Monoclinic Mn3FePt5Ni7 from first principles

Mn3FePt5Ni7 was derived from Fe4Pt5Ni7 (Cmm2; itself made from Ni3Fe by substitution) by replacing 75% of the Fe by Mn in an ordered pattern.

How was it computed?
The DFT code relaxed the cell in PBEsol, with the DFT code's soft PAW datasets, plane waves to 420 eV, Gaussian smearing of 0.1 eV. A copy was also relaxed with the machine-learned potential PET-OMat-S.

Computing times, on virtual CPUs of a shared Intel Xeon (Granite Rapids) server
Method | k-points | One run
PBEsol | 6×6×4 | 4.3 min on 16 CPUs
PET-OMat-S | n/a | under 1 s on 1 CPU
One run is the wall time to compute the 16-atom cell from scratch, at fixed geometry with those k-points, plus any analysis of its bands, orbitals and charges, which differs between methods.

The formation energy's elemental references include antiferromagnetic fcc Mn. The spins were started parallel, and another order may lie lower.

Where are the atoms?
The crystal is monoclinic (P2). Its primitive cell in fractional coordinates:
a, b, c = 5.19, 5.18, 7.38 Å; α, β, γ = 90°, 90°, 88.97°
Mn 0 0.5 0.0108
Mn 0 0.5 0.4893
Mn 0.5 0 0.0086
Fe 0.5 0 0.4893
Ni 0.2505 0.7506 0.7439
Ni 0.2563 0.2515 0.2562
Ni 0.5 0.5 0.493
Ni 0.2576 0.7474 0.2567
Ni 0.7495 0.2494 0.7439
Ni 0.7437 0.7485 0.2562
Ni 0.7424 0.2526 0.2567
Pt 0.2552 0.2539 0.7433
Pt 0.5 0.5 0.0094
Pt 0.7448 0.7461 0.7433
Pt 0 0 0.0104
Pt 0 0 0.489

What is known of its stability?
At 0 K, PET-OMat-S finds no imaginary vibration in a supercell of 64 atoms. Its PBEsol energy of mixing from Fe4Pt5Ni7 and Mn4Pt5Ni7 in the Cmm2 structure is −6 meV/atom.

What does the calculation predict?
Property | Method and value
Formation energy (eV/atom) | PBEsol gives −0.193, PET-OMat-S gives −0.234
Spin moment per atom (μB) | PBEsol gives 1.16
Volume per atom (Å³) | PBEsol gives 12.40, PET-OMat-S gives 12.91
Bulk modulus (GPa) | PET-OMat-S gives 172

It has no band gap in PBEsol, and the states at the Fermi level are mainly Ni d and Pt d.